Relaxed structures: HfZr2C2

In HfZr2C2, every C atom was replaced by Si or Ge. Each began in the structure of HfZr2C2, and the atoms and the lattice relaxed within its symmetry.

HfZr2C2 (P3m1), unstable to distortion according to a learned potential, relaxed in r2SCAN (VASP):
{"group": "P3m1", "cell": {"a": 3.303, "c": 16.493}, "sites": [["C", "1a", 0, 0, 0.5818], ["C", "1a", 0, 0, 0.9144], ["C", "1c", "2/3", "1/3", 0.0868], ["C", "1c", "2/3", "1/3", 0.4151], ["Hf", "1a", 0, 0, 0.3462], ["Hf", "1b", "1/3", "2/3", 0.4997], ["Zr", "1a", 0, 0, 0.1579], ["Zr", "1b", "1/3", "2/3", 0.0005], ["Zr", "1c", "2/3", "1/3", 0.6544], ["Zr", "1c", "2/3", "1/3", 0.8431]]}

HfZr2Si2 (P3m1), unstable to distortion according to a learned potential, relaxed in r2SCAN (VASP):
{"group": "P3m1", "cell": {"a": 3.714, "c": 18.214}, "sites": [["Hf", "1a", 0, 0, 0.3357], ["Hf", "1b", "1/3", "2/3", 0.4998], ["Si", "1a", 0, 0, 0.5853], ["Si", "1a", 0, 0, 0.9118], ["Si", "1c", "2/3", "1/3", 0.0881], ["Si", "1c", "2/3", "1/3", 0.4141], ["Zr", "1a", 0, 0, 0.1687], ["Zr", "1b", "1/3", "2/3", 0], ["Zr", "1c", "2/3", "1/3", 0.6653], ["Zr", "1c", "2/3", "1/3", 0.8312]]}

HfZr2Si2 (P3m1), unstable to distortion according to a learned potential, relaxed in PBEsol (GPAW):
{"group": "P3m1", "cell": {"a": 3.667, "c": 18.113}, "sites": [["Hf", "1a", 0, 0, 0.3332], ["Hf", "1b", "1/3", "2/3", 0.5004], ["Si", "1a", 0, 0, 0.5868], ["Si", "1a", 0, 0, 0.9116], ["Si", "1c", "2/3", "1/3", 0.0875], ["Si", "1c", "2/3", "1/3", 0.4139], ["Zr", "1a", 0, 0, 0.1693], ["Zr", "1b", "1/3", "2/3", 0.9996], ["Zr", "1c", "2/3", "1/3", 0.668], ["Zr", "1c", "2/3", "1/3", 0.8298]]}

HfZr2Ge2 (P3m1), unstable to distortion according to a learned potential, relaxed in PBEsol (GPAW):
{"group": "P3m1", "cell": {"a": 3.711, "c": 18.228}, "sites": [["Ge", "1a", 0, 0, 0.5877], ["Ge", "1a", 0, 0, 0.9107], ["Ge", "1c", "2/3", "1/3", 0.0882], ["Ge", "1c", "2/3", "1/3", 0.4132], ["Hf", "1a", 0, 0, 0.3316], ["Hf", "1b", "1/3", "2/3", 0.5006], ["Zr", "1a", 0, 0, 0.1707], ["Zr", "1b", "1/3", "2/3", 0.9995], ["Zr", "1c", "2/3", "1/3", 0.6698], ["Zr", "1c", "2/3", "1/3", 0.828]]}
